Relaxed structures: In3Ga2P5

Films of In3Ga2P5 with (100) faces were cut to different thicknesses. Each has the bulk's composition, and bare surfaces. Indices refer to the conventional cell of the ordered crystal (I-4m2). The in-plane lattice was held at the bulk's, and all atoms relaxed.

In3Ga2P5 (I-4m2), relaxed in PBE (Quantum ESPRESSO):
{"group": "I-4m2", "cell": {"a": 4.075, "c": 28.988}, "sites": [["Ga", "4e", 0, 0, 0.2044], ["In", "2a", 0, 0, 0], ["In", "4e", 0, 0, 0.394], ["P", "2c", 0, 0.5, 0.25], ["P", "4f", 0, 0.5, 0.053], ["P", "4f", 0, 0.5, 0.6593]]}

The (100) surface of In3Ga2P5 (I-4m2), 4.1 Å film, relaxed in PBE (Quantum ESPRESSO):
20
Lattice="4.0757 0 0 0 28.9938 0 0 0 15.0389" pbc="T T F"
P 0 16.175 5.984
P 0 10.236 6.065
P 0 4.61 6.36
P 0 27.728 6.353
P 0 22.033 6.651
In 2.038 17.265 6.988
Ga 2.038 5.614 7.119
In 2.038 11.311 7.079
In 2.038 28.805 7.377
Ga 0 8.442 7.519
Ga 2.038 22.939 7.52
In 0 14.309 7.662
Ga 0 20.11 7.92
In 0 25.807 7.96
In 0 2.768 8.05
P 2.038 7.536 8.388
P 2.038 13.231 8.686
P 2.038 19.107 8.679
P 2.038 24.733 8.974
P 2.038 1.678 9.055

The (100) surface of In3Ga2P5 (I-4m2), 6.1 Å film, relaxed in PBE (Quantum ESPRESSO):
30
Lattice="4.0757 0 0 0 28.9938 0 0 0 17.0778" pbc="T T F"
P 0 15.991 6.205
P 0 27.441 6.207
P 0 4.612 6.27
P 0 9.862 6.337
P 0 21.736 6.386
In 2.038 11.251 6.828
In 2.038 17.344 6.789
In 2.038 28.794 6.794
Ga 2.038 5.713 6.888
Ga 2.038 22.874 6.92
P 2.038 1.701 8.539
In 0 3.288 8.539
P 2.038 7.444 8.539
Ga 0 8.82 8.539
P 2.038 13.182 8.539
In 0 14.771 8.539
P 2.038 19.244 8.539
Ga 0 20.607 8.539
P 2.038 24.629 8.539
In 0 26.222 8.539
Ga 2.038 5.713 10.19
In 2.038 11.251 10.25
Ga 2.038 22.874 10.158
In 2.038 17.344 10.289
In 2.038 28.794 10.284
P 0 9.862 10.741
P 0 21.736 10.691
P 0 4.612 10.808
P 0 15.991 10.873
P 0 27.441 10.871

The (100) surface of In3Ga2P5 (I-4m2), 8.2 Å film, relaxed in PBE (Quantum ESPRESSO):
40
Lattice="4.0757 0 0 0 28.9938 0 0 0 19.1168" pbc="T T F"
P 0 4.639 6.201
P 0 16.052 6.168
P 0 27.395 6.17
P 0 9.857 6.312
P 0 21.727 6.481
Ga 2.038 5.678 6.929
In 2.038 17.33 6.918
In 2.038 28.693 6.889
In 2.038 11.184 6.959
Ga 2.038 22.815 7.111
In 0 3.166 8.322
Ga 0 8.711 8.404
In 0 14.685 8.354
In 0 26.108 8.403
P 2.038 1.623 8.539
Ga 0 20.506 8.536
P 2.038 7.376 8.566
P 2.038 13.14 8.565
P 2.038 19.182 8.646
P 2.038 24.567 8.677
P 0 10.07 10.44
P 0 4.686 10.47
Ga 2.038 6.009 10.581
P 0 16.12 10.578
P 0 21.873 10.551
P 0 27.636 10.552
In 2.038 11.611 10.714
Ga 2.038 23.207 10.713
In 2.038 0.189 10.763
In 2.038 17.663 10.795
Ga 0 8.318 12.006
In 0 2.833 12.199
In 0 14.196 12.228
Ga 0 20.174 12.188
In 0 25.681 12.158
P 2.038 7.23 12.636
P 2.038 24.354 12.805
P 2.038 1.555 12.948
P 2.038 12.898 12.947
P 2.038 19.136 12.916
